Crystal record: HfTiMo2Si4 (Pmm2)

The starting structure is that of TiSi (Pmm2), with 1/2 of the Ti replaced by Mo and 1/4 of the Ti replaced by Hf in one ordered arrangement.

We optimised the atoms and lattice with plane-wave PBE in Quantum ESPRESSO, keeping the symmetry. For comparison we relaxed it with the machine-learned potential PET-OMAD-S and TPSS (VASP).

Computing times, on virtual CPUs of a shared server
Method | k-points | One run
PBE (Quantum ESPRESSO) | 12×5×7 | 2.7 min on 8 CPUs
TPSS (VASP) | 12×5×7 | not given
PET-OMAD-S | n/a | under 1 s on 1 CPU
One run is the wall time to compute the 8-atom cell from scratch, at fixed geometry with those k-points, plus any analysis of its bands, orbitals and charges, which differs between methods.

The density of states is a broadened average over interpolated bands, and can be 20% or more from the value at the Fermi level itself.

Property | Method and value
Formation energy (eV/atom) | PBE gives −0.334, PET-OMAD-S gives −0.410
Bulk modulus (GPa) | PET-OMAD-S gives 152
Density of states within 0.4 eV of E_F (states/eV per atom) | PBE gives 0.58, TPSS gives 0.53

At 0 K, PBE in the program VASP finds no imaginary vibration at the zone centre, though PET-OMAD-S finds it unstable, with imaginary vibration in a supercell of 64 atoms (down to 52i cm⁻¹).

The crystal is orthorhombic, Pmm2 (No. 25), with a = 3.029 Å, b = 7.935 Å, c = 5.233 Å. Its sites are Si 2g (0, 0.233, 0.642), 2h (1/2, 0.238, 0.125); Ti 1b (0, 1/2, 0.968); Mo 1c (1/2, 0, 0.466), 1a (0, 0, 0.969); Hf 1d (1/2, 1/2, 0.468).